Crystal record: Zr6Ni2ON (C2/m)

Zr6Ni2ON was modelled from Zr3NiO (Cmcm) by replacing 50% of the O by N in an ordered pattern.

Method
The geometry is from r2SCAN (our DFT code, 500 eV cutoff) under symmetry constraints. Values from the hybrid HSE06 (our DFT code) and PBEsol (our DFT code) follow a separate relaxation.

Computing times, on virtual CPUs of a shared AMD EPYC server
Method | k-points | One run
r2SCAN (our DFT code) | 10×10×4 | 2.4 min on 1 CPU
PBEsol (our DFT code) | 10×10×4 | 93 s on 1 CPU
r2SCAN+rVV10 (our DFT code) | 10×10×4 | 96 s on 1 CPU
MS-B86bl (VASP) | 10×10×4 | not given
HSE06 (our DFT code) | 10×10×4 | 2.2 min on 12 CPUs
PBEsol+DMFT (w2dynamics) | 12×12×4 | not given
One run is the wall time to compute the 10-atom cell from scratch, at fixed geometry with those k-points, plus any analysis of its bands, orbitals and charges, which differs between methods. DMFT's k-points and times are for primitive cells, which can have fewer atoms, and one run covers its bands and all the iterations of its loop.

The properties listed below are for a state with no moment on Ni. HSE06 tends to make a metal's bands too wide and its moments too large, so a GGA is often nearer to measurement. The density of states is a broadened average over interpolated bands, and can be 20% or more from the value at the Fermi level itself.

Structure
{"space_group": "C2/m (No. 12)", "abc_angstrom": [11.012, 3.323, 8.795], "angles": [90, 90.11, 90], "sites": [["N", "2a", 0, 0, 0], ["O", "2c", 0, 0, 0.5], ["Ni", "4i", 0.2467, 0, 0.7462], ["Zr", "4i", 0.0646, 0, 0.247], ["Zr", "4i", 0.3678, 0, 0.0608], ["Zr", "4i", 0.3649, 0, 0.4396]]}

Properties
Formation energy (eV/atom): r2SCAN gives −1.238, HSE06 gives −1.193, PBEsol gives −1.223
Volume per atom (Å³): r2SCAN gives 16.09, HSE06 gives 15.96, PBEsol gives 15.66
Bulk modulus (GPa): PBEsol gives 167
Density of states within 0.4 eV of E_F (states/eV per atom): r2SCAN gives 0.59, HSE06 gives 0.43, PBEsol gives 0.62
Shear modulus (GPa): PBEsol gives 82
Debye temperature from elasticity (K): PBEsol gives 442

It has no band gap in r2SCAN, and the states at the Fermi level are mainly Zr d. It has none in HSE06 either. Dynamical mean-field theory (PBEsol+DMFT in w2dynamics; U = 8.9 eV and J = 0.93 eV on Ni d; a static U of 6 eV on N p and 8 eV on O p) describes the paramagnet at 600 K. Such results depend on U and J, and some true Mott insulators stay metals. The paramagnet is a Fermi liquid. It has a mass enhancement of 1.1 and no large unscreened d moment.

Stability
At 0 K, r2SCAN finds no imaginary vibration at the zone centre. Its r2SCAN energy of mixing from Zr3NiO and Zr3NiN in the Cmcm structure is −6 meV/atom.